Relaxed structures: Sn3S2Se

One point defect at a time was put into Sn3S2Se: Sn-on-S antisite; S-on-Se antisite; Se interstitial. The perfect cell has 24 atoms. Its lattice was held, and the atoms relaxed.

A neutral Sn-on-S antisite in Sn3S2Se (P-3m1), 24-atom cell, relaxed in PBEsol (VASP):
{"group": "P3m1", "cell": {"a": 8.231, "c": 10.042}, "sites": [["S", "1a", 0, 0, 0.1638], ["S", "3d", 0.0092, 0.5046, 0.1566], ["S", "3d", 0.1633, 0.3266, 0.8323], ["Se", "1b", "1/3", "2/3", 0.4826], ["Se", "3d", 0.3358, 0.1679, 0.4909], ["Sn", "1a", 0, 0, 0.6693], ["Sn", "1b", "1/3", "2/3", 0.9956], ["Sn", "1c", "2/3", "1/3", 0.3169], ["Sn", "1c", "2/3", "1/3", 0.8305], ["Sn", "3d", 0.0034, 0.5017, 0.666], ["Sn", "3d", 0.1671, 0.3342, 0.3161], ["Sn", "3d", 0.3271, 0.1635, 0.9927]]}

A neutral Sn-on-S antisite in Sn3S2Se (P-3m1), 24-atom cell, relaxed in LDA (CP2K):
{"group": "P3m1", "cell": {"a": 8.164, "c": 9.955}, "sites": [["S", "1a", 0, 0, 0.1637], ["S", "3d", 0.008, 0.504, 0.1561], ["S", "3d", 0.1639, 0.3279, 0.8314], ["Se", "1b", "1/3", "2/3", 0.4828], ["Se", "3d", 0.3349, 0.1675, 0.4904], ["Sn", "1a", 0, 0, 0.6689], ["Sn", "1b", "1/3", "2/3", 0.996], ["Sn", "1c", "2/3", "1/3", 0.3182], ["Sn", "1c", "2/3", "1/3", 0.8301], ["Sn", "3d", 0.0018, 0.5009, 0.667], ["Sn", "3d", 0.167, 0.3339, 0.317], ["Sn", "3d", 0.3298, 0.1649, 0.9924]]}

A neutral S-on-Se antisite in Sn3S2Se (P-3m1), 24-atom cell, relaxed in PBEsol (VASP):
{"group": "P-3m1", "cell": {"a": 8.231, "c": 10.042}, "sites": [["S", "1a", 0, 0, 0], ["S", "2d", "1/3", "2/3", 0.3341], ["S", "6i", 0.1666, 0.3331, 0.6619], ["Se", "3e", 0, 0.5, 0], ["Sn", "1b", 0, 0, 0.5], ["Sn", "2d", "1/3", "2/3", 0.8236], ["Sn", "3f", 0, 0.5, 0.5], ["Sn", "6i", 0.164, 0.3281, 0.1726]]}

A neutral S-on-Se antisite in Sn3S2Se (P-3m1), 24-atom cell, relaxed in LDA (CP2K):
{"group": "P-3m1", "cell": {"a": 8.164, "c": 9.955}, "sites": [["S", "1a", 0, 0, 0], ["S", "2d", "1/3", "2/3", 0.3342], ["S", "6i", 0.1665, 0.3331, 0.662], ["Se", "3e", 0, 0.5, 0], ["Sn", "1b", 0, 0, 0.5], ["Sn", "2d", "1/3", "2/3", 0.8241], ["Sn", "3f", 0, 0.5, 0.5], ["Sn", "6i", 0.1642, 0.3283, 0.1724]]}

A neutral Se interstitial in Sn3S2Se (P-3m1), 24-atom cell, relaxed in PBEsol (VASP):
{"group": "P3m1", "cell": {"a": 8.231, "c": 10.042}, "sites": [["S", "1b", "1/3", "2/3", 0.8319], ["S", "1c", "2/3", "1/3", 0.0962], ["S", "3d", 0.1693, 0.3386, 0.1545], ["S", "3d", 0.3299, 0.165, 0.8361], ["Se", "1a", 0, 0, 0.5264], ["Se", "1c", "2/3", "1/3", 0.3611], ["Se", "3d", 0.0294, 0.5147, 0.5108], ["Sn", "1a", 0, 0, 0.9858], ["Sn", "1b", "1/3", "2/3", 0.3181], ["Sn", "1c", "2/3", "1/3", 0.6489], ["Sn", "3d", 0.1708, 0.3415, 0.6808], ["Sn", "3d", 0.2918, 0.1459, 0.3199], ["Sn", "3d", 0.5011, 0.0023, 0.9845]]}

A neutral Se interstitial in Sn3S2Se (P-3m1), 24-atom cell, relaxed in LDA (CP2K):
{"group": "P3m1", "cell": {"a": 8.164, "c": 9.955}, "sites": [["S", "1b", "1/3", "2/3", 0.8327], ["S", "1c", "2/3", "1/3", 0.0971], ["S", "3d", 0.1698, 0.3396, 0.1546], ["S", "3d", 0.329, 0.1645, 0.8363], ["Se", "1a", 0, 0, 0.5247], ["Se", "1c", "2/3", "1/3", 0.3622], ["Se", "3d", 0.0295, 0.5147, 0.5118], ["Sn", "1a", 0, 0, 0.985], ["Sn", "1b", "1/3", "2/3", 0.3184], ["Sn", "1c", "2/3", "1/3", 0.6497], ["Sn", "3d", 0.1708, 0.3416, 0.6796], ["Sn", "3d", 0.2932, 0.1466, 0.3189], ["Sn", "3d", 0.5013, 0.0026, 0.9849]]}
